Relaxed structures: Y3Pd2Al

Films of Y3Pd2Al with (110) faces were cut to different thicknesses. Each has the bulk's composition, and bare surfaces. The in-plane lattice was held at the bulk's, and all atoms relaxed.

Y3Pd2Al (P4/mmm), relaxed in PBEsol (Quantum ESPRESSO):
{"group": "P4/mmm", "cell": {"a": 3.466, "c": 10.722}, "sites": [["Al", "1d", 0.5, 0.5, 0.5], ["Pd", "2h", 0.5, 0.5, 0.1633], ["Y", "1a", 0, 0, 0], ["Y", "2g", 0, 0, 0.3217]]}

The (110) surface of Y3Pd2Al (P4/mmm), 4.9 Å film, relaxed in r2SCAN (VASP):
12
Lattice="10.8429 0 0 0 4.959 0 0 0 15.45" pbc="T T F"
Y 3.437 2.48 6.391
Y 7.406 2.48 6.391
Y 0 2.48 6.471
Pd 1.808 0 6.822
Al 5.421 0 6.773
Pd 9.035 0 6.822
Pd 1.808 2.48 8.628
Pd 9.035 2.48 8.628
Al 5.421 2.48 8.677
Y 0 0 8.979
Y 3.437 0 9.059
Y 7.406 0 9.059

The (110) surface of Y3Pd2Al (P4/mmm), 4.9 Å film, relaxed in PBEsol (Quantum ESPRESSO):
12
Lattice="10.7161 0 0 0 4.9031 0 0 0 15.45" pbc="T T F"
Y 3.396 2.452 6.397
Y 7.32 2.452 6.397
Y 0 2.452 6.469
Pd 1.784 0 6.836
Al 5.358 0 6.78
Pd 8.932 0 6.836
Pd 1.784 2.452 8.614
Pd 8.932 2.452 8.614
Al 5.358 2.452 8.67
Y 0 0 8.981
Y 3.396 0 9.053
Y 7.32 0 9.053

The (110) surface of Y3Pd2Al (P4/mmm), 7.3 Å film, relaxed in r2SCAN (VASP):
18
Lattice="10.8429 0 0 0 4.959 0 0 0 17.8999" pbc="T T F"
Y 3.508 2.48 6.404
Y 7.334 2.48 6.404
Al 5.421 0 6.482
Y 0 2.48 6.542
Pd 1.801 0 6.713
Pd 9.042 0 6.713
Y 0 0 8.95
Y 3.487 0 8.95
Y 7.355 0 8.95
Pd 1.891 2.48 8.95
Al 5.421 2.48 8.95
Pd 8.952 2.48 8.95
Pd 1.801 0 11.187
Pd 9.042 0 11.187
Al 5.421 0 11.418
Y 0 2.48 11.358
Y 3.508 2.48 11.496
Y 7.334 2.48 11.496

The (110) surface of Y3Pd2Al (P4/mmm), 7.3 Å film, relaxed in PBEsol (Quantum ESPRESSO):
18
Lattice="10.7161 0 0 0 4.9031 0 0 0 17.8999" pbc="T T F"
Y 3.459 2.452 6.428
Y 7.257 2.452 6.428
Al 5.358 0 6.513
Y 0 2.452 6.558
Pd 1.78 0 6.73
Pd 8.936 0 6.73
Y 0 0 8.95
Y 3.45 0 8.95
Y 7.266 0 8.95
Pd 1.853 2.452 8.95
Al 5.358 2.452 8.95
Pd 8.863 2.452 8.95
Pd 1.78 0 11.17
Pd 8.936 0 11.17
Y 0 2.452 11.342
Al 5.358 0 11.387
Y 3.459 2.452 11.472
Y 7.257 2.452 11.472

The (110) surface of Y3Pd2Al (P4/mmm), 9.8 Å film, relaxed in r2SCAN (VASP):
24
Lattice="10.8429 0 0 0 4.959 0 0 0 20.3499" pbc="T T F"
Y 3.507 2.48 6.382
Y 7.336 2.48 6.382
Al 5.421 0 6.525
Y 0 2.48 6.489
Pd 1.783 0 6.763
Pd 9.06 0 6.763
Pd 1.853 2.48 8.781
Pd 8.99 2.48 8.781
Al 5.421 2.48 8.855
Y 0 0 8.991
Y 3.503 0 8.975
Y 7.34 0 8.975
Y 0 2.48 11.359
Y 3.503 2.48 11.375
Y 7.34 2.48 11.375
Al 5.421 0 11.495
Pd 1.853 0 11.569
Pd 8.99 0 11.569
Pd 1.783 2.48 13.587
Pd 9.06 2.48 13.587
Al 5.421 2.48 13.824
Y 0 0 13.861
Y 3.507 0 13.968
Y 7.336 0 13.968

The (110) surface of Y3Pd2Al (P4/mmm), 9.8 Å film, relaxed in PBEsol (Quantum ESPRESSO):
24
Lattice="10.7161 0 0 0 4.9031 0 0 0 20.3499" pbc="T T F"
Y 3.451 2.452 6.411
Y 7.265 2.452 6.411
Y 0 2.452 6.496
Al 5.358 0 6.592
Pd 1.759 0 6.793
Pd 8.957 0 6.793
Pd 1.817 2.452 8.775
Pd 8.899 2.452 8.775
Al 5.358 2.452 8.85
Y 0 0 9.005
Y 3.455 0 8.996
Y 7.261 0 8.996
Y 0 2.452 11.345
Y 3.455 2.452 11.354
Y 7.261 2.452 11.354
Al 5.358 0 11.5
Pd 1.817 0 11.575
Pd 8.899 0 11.575
Pd 1.759 2.452 13.557
Pd 8.957 2.452 13.557
Al 5.358 2.452 13.758
Y 0 0 13.854
Y 3.451 0 13.938
Y 7.265 0 13.938
